Relaxed structures: Cu3PSe4

In Cu3PSe4, one Se atom in 16 was replaced by As, Sb or I. All runs used one cell of 32 atoms, in which the atoms and the lattice relaxed.

Cu3PSe4 (P-43m), relaxed in PBEsol (GPAW):
{"group": "P-43m", "cell": {"a": 5.454}, "sites": [["Cu", "3c", 0, 0.5, 0.5], ["P", "1a", 0, 0, 0], ["Se", "4e", 0.2484, 0.2484, 0.7516]]}

As substituting for Se in Cu3PSe4 (P-43m), 1 in 16, relaxed in r2SCAN (VASP):
{"group": "R3m", "cell": {"a": 15.461, "c": 9.486}, "sites": [["As", "3a", 0, 0, 0.2528], ["Cu", "9b", 0.0823, 0.1645, 0.6673], ["Cu", "9b", 0.1658, 0.0829, 0.3289], ["Cu", "18c", 0.0003, 0.2494, 0.9996], ["P", "3a", 0, 0, 0.0112], ["P", "9b", 0.1668, 0.3336, 0.3347], ["Se", "9b", 0.0012, 0.5006, 0.2461], ["Se", "9b", 0.0811, 0.1621, 0.918], ["Se", "9b", 0.1715, 0.0857, 0.5821], ["Se", "18c", 0.0035, 0.2523, 0.2511]]}

As substituting for Se in Cu3PSe4 (P-43m), 1 in 16, relaxed in PBEsol (GPAW):
{"group": "R3m", "cell": {"a": 15.395, "c": 9.463}, "sites": [["As", "3a", 0, 0, 0.2556], ["Cu", "9b", 0.0823, 0.1645, 0.6672], ["Cu", "9b", 0.167, 0.0835, 0.3297], ["Cu", "18c", 0.0003, 0.2494, 0.9995], ["P", "3a", 0, 0, 0.0115], ["P", "9b", 0.1668, 0.3336, 0.335], ["Se", "9b", 0.0012, 0.5006, 0.2498], ["Se", "9b", 0.0818, 0.1637, 0.9171], ["Se", "9b", 0.1693, 0.0847, 0.5811], ["Se", "18c", 0.0013, 0.2514, 0.2494]]}

Sb substituting for Se in Cu3PSe4 (P-43m), 1 in 16, relaxed in r2SCAN (VASP):
{"group": "R3m", "cell": {"a": 15.497, "c": 9.605}, "sites": [["Cu", "9b", 0.0825, 0.1649, 0.6663], ["Cu", "9b", 0.1795, 0.0898, 0.3369], ["Cu", "18c", 0.0002, 0.249, 0.9985], ["P", "3a", 0, 0, 0.9997], ["P", "9b", 0.0006, 0.5003, 0.004], ["Sb", "3a", 0, 0, 0.2664], ["Se", "9b", 0.0014, 0.5007, 0.2466], ["Se", "9b", 0.0813, 0.1625, 0.9144], ["Se", "9b", 0.1732, 0.0866, 0.5843], ["Se", "18c", 0.0031, 0.2536, 0.2476]]}

Sb substituting for Se in Cu3PSe4 (P-43m), 1 in 16, relaxed in PBEsol (GPAW):
{"group": "R3m", "cell": {"a": 15.42, "c": 9.583}, "sites": [["Cu", "9b", 0.0825, 0.165, 0.6661], ["Cu", "9b", 0.1802, 0.0901, 0.3379], ["Cu", "18c", 0.0006, 0.2492, 0.9982], ["P", "3a", 0, 0, 0.0004], ["P", "9b", 0.0005, 0.5003, 0.0047], ["Sb", "3a", 0, 0, 0.2674], ["Se", "9b", 0.001, 0.5005, 0.2508], ["Se", "9b", 0.082, 0.1641, 0.9133], ["Se", "9b", 0.1708, 0.0854, 0.5836], ["Se", "18c", 0.0012, 0.2526, 0.2457]]}

I substituting for Se in Cu3PSe4 (P-43m), 1 in 16, relaxed in r2SCAN (VASP):
{"group": "R3m", "cell": {"a": 15.474, "c": 9.754}, "sites": [["Cu", "9b", 0.0834, 0.1669, 0.6625], ["Cu", "9b", 0.1913, 0.0957, 0.3454], ["Cu", "18c", 0.0015, 0.2485, 0.9954], ["I", "3a", 0, 0, 0.3254], ["P", "3a", 0, 0, 0.9898], ["P", "9b", 0.0034, 0.5017, 0.0042], ["Se", "9b", 0.0013, 0.5007, 0.2418], ["Se", "9b", 0.0812, 0.1624, 0.905], ["Se", "9b", 0.1779, 0.089, 0.5891], ["Se", "18c", 0.0034, 0.2531, 0.2447]]}

I substituting for Se in Cu3PSe4 (P-43m), 1 in 16, relaxed in PBEsol (GPAW):
{"group": "R3m", "cell": {"a": 15.409, "c": 9.687}, "sites": [["Cu", "9b", 0.0832, 0.1665, 0.6617], ["Cu", "9b", 0.1912, 0.0956, 0.3451], ["Cu", "18c", 0.0014, 0.2485, 0.9959], ["I", "3a", 0, 0, 0.3179], ["P", "3a", 0, 0, 0.9906], ["P", "9b", 0.0028, 0.5014, 0.0051], ["Se", "9b", 0.0005, 0.5003, 0.2467], ["Se", "9b", 0.0819, 0.1637, 0.9051], ["Se", "9b", 0.1749, 0.0875, 0.588], ["Se", "18c", 0.002, 0.253, 0.2436]]}
